Computed properties of In5GaAs2P4 (Pm)

This crystal was derived from In5GaP6 (Pm; itself made from InP by substitution) by replacing 33.3% of the P by As in an ordered pattern.

LDA: plane-wave DFT (VASP), gave the structure
MACE-MPA-0+D3(BJ): machine-learned potential, relaxed for itself

Computing times, on virtual CPUs of a shared server
Method | k-points | One run
LDA (VASP) | 4×7×3 | 3.4 min on 2 CPUs
MACE-MPA-0+D3(BJ) | n/a | under 1 s on 1 CPU
One run is the wall time to compute the 12-atom cell from scratch, at fixed geometry with those k-points, plus any analysis of its bands, orbitals and charges, which differs between methods.

The formation energy's elemental references include orthorhombic P.

The crystal is monoclinic (Pm). Its primitive cell in fractional coordinates:
a, b, c = 7.139, 4.117, 10.11 Å; α, β, γ = 90°, 90.06°, 90°
P 0.5149 0.5 0.2535
P 0.9855 0 0.26
P 0.667 0 0.9147
P 0.3338 0 0.581
As 0.8331 0.5 0.5692
As 0.1667 0.5 0.9199
Ga 0.8314 0.5 0.3288
In 0.9916 0 0.0096
In 0.5085 0.5 0.0036
In 0.334 0 0.3315
In 0.1698 0.5 0.663
In 0.6638 0 0.6651

Ga has 1 As at 2.43 and 3 P at 2.38 to 2.44 Å.

Band gap (eV): LDA gives 0.20
Formation energy (eV/atom): LDA gives −0.221, MACE-MPA-0+D3(BJ) gives −0.196
Volume per atom (Å³): LDA gives 24.76, MACE-MPA-0+D3(BJ) gives 25.83
Bulk modulus (GPa): MACE-MPA-0+D3(BJ) gives 68

The LDA gap is so narrow that the bands may be crossed or inverted. The tight-binding model GFN1-xTB has no result, as it failed a test of convergence.

At 0 K, MACE-MPA-0+D3(BJ) finds no imaginary vibration in a supercell of 24 atoms. Its LDA energy of mixing from In5GaP6 and In5GaAs6 in the Pm structure is +8 meV/atom.